Relaxed structures: AlBNP

Films of AlBNP with (010) faces were cut to different thicknesses. Each has the bulk's composition, and bare surfaces. Indices refer to the conventional cell of the ordered crystal (Cm). The in-plane lattice was held at the bulk's, and all atoms relaxed.

AlBNP (Cm), relaxed in PBEsol (VASP):
{"group": "Cm", "cell": {"a": 12.344, "b": 3.07, "c": 5.07, "beta": 100.21}, "sites": [["Al", "2a", 0.2939, 0.5, 0.0089], ["Al", "2a", 0.4398, 0, 0.4471], ["B", "2a", 0.0992, 0, 0.9176], ["B", "2a", 0.1225, 0.5, 0.4934], ["N", "2a", 0.1483, 0.5, 0.8061], ["N", "2a", 0.2971, 0, 0.2267], ["P", "2a", 0.1578, 0, 0.3055], ["P", "2a", 0.4415, 0.5, 0.7948]]}

The (010) surface of AlBNP (Cm), 4.6 Å film, relaxed in PBEsol (VASP):
24
Lattice="5.0703 0.0003 0 -2.1889 12.1501 0 0 0 16.0662" pbc="T T F"
P -0.014 6.607 6.041
Al 2.666 0.807 6.587
N 3.308 2.54 6.557
P 2.747 4.099 6.701
Al -1.229 8.452 6.652
N -0.682 10.186 6.749
B 0.613 10.803 6.741
B -0.801 5.198 7.099
P 0.8 0.672 8.033
Al 4.509 2.531 8.033
N 0.082 4.33 8.033
B 1.498 4.657 8.033
Al 1.318 6.893 8.033
N 2.474 8.411 8.033
P 1.896 10.14 8.033
B -1.359 10.785 8.033
B -0.801 5.198 8.967
N -0.682 10.186 9.317
B 0.613 10.803 9.325
P 2.747 4.099 9.365
Al -1.229 8.452 9.414
Al 2.666 0.807 9.479
N 3.308 2.54 9.509
P -0.014 6.607 10.025

The (010) surface of AlBNP (Cm), 6.1 Å film, relaxed in PBEsol (VASP):
32
Lattice="5.0703 0.0003 0 -2.1889 12.1501 0 0 0 17.5992" pbc="T T F"
P -0.015 6.65 6.027
N 3.349 2.486 6.422
P 2.795 4.147 6.352
Al 2.647 0.827 6.524
B 0.518 10.816 6.838
B -0.659 5.077 6.949
Al -1.16 8.377 6.977
N -0.741 10.165 7.019
Al 4.487 2.57 7.839
P 0.791 0.728 7.901
N 0.197 4.359 7.986
B 1.768 4.635 7.987
Al 1.39 6.842 7.952
N 2.377 8.476 8.076
P 1.763 10.158 8.082
B -1.526 10.89 8.119
N 3.471 2.401 9.523
P 2.857 4.083 9.517
B -0.432 4.815 9.48
Al 2.485 0.767 9.647
N -0.897 10.434 9.614
B 0.673 10.71 9.612
P -0.304 6.803 9.698
Al 3.392 8.645 9.76
Al -0.065 2.302 10.622
N 0.354 4.09 10.58
B -1.753 11.152 10.65
B 1.612 4.741 10.761
Al 1.552 6.902 11.075
N 2.255 8.561 11.177
P 1.701 10.222 11.247
P 1.079 0.575 11.573

The (010) surface of AlBNP (Cm), 7.7 Å film, relaxed in PBEsol (VASP):
40
Lattice="5.0703 0.0003 0 -2.1889 12.1501 0 0 0 19.1323" pbc="T T F"
P -0.105 6.544 5.924
P 2.737 4.094 6.393
Al 2.664 0.835 6.529
N 3.393 2.469 6.5
B 0.567 10.842 6.822
Al -1.087 8.358 6.866
B -0.756 5.061 7.032
N -0.656 10.139 6.991
Al 1.422 6.821 7.741
P 0.789 0.705 7.864
N 2.416 8.458 7.948
Al 4.453 2.58 7.989
B 1.699 4.646 7.986
P 1.859 10.159 8.025
N 0.11 4.393 8.128
B -1.422 10.869 8.146
Al 2.483 0.846 9.566
N 3.391 2.538 9.566
P 2.678 4.256 9.566
B -0.518 4.948 9.566
P -0.098 6.902 9.566
Al 3.446 8.565 9.566
N -0.799 10.369 9.566
B 0.737 10.637 9.566
N 0.11 4.393 11.004
B -1.422 10.869 10.986
Al 4.453 2.58 11.144
B 1.699 4.646 11.147
P 1.859 10.159 11.107
N 2.416 8.458 11.184
P 0.789 0.705 11.268
Al 1.422 6.821 11.391
B -0.756 5.061 12.1
N -0.656 10.139 12.141
Al -1.087 8.358 12.267
B 0.567 10.842 12.311
Al 2.664 0.835 12.603
N 3.393 2.469 12.633
P 2.737 4.094 12.739
P -0.105 6.544 13.208
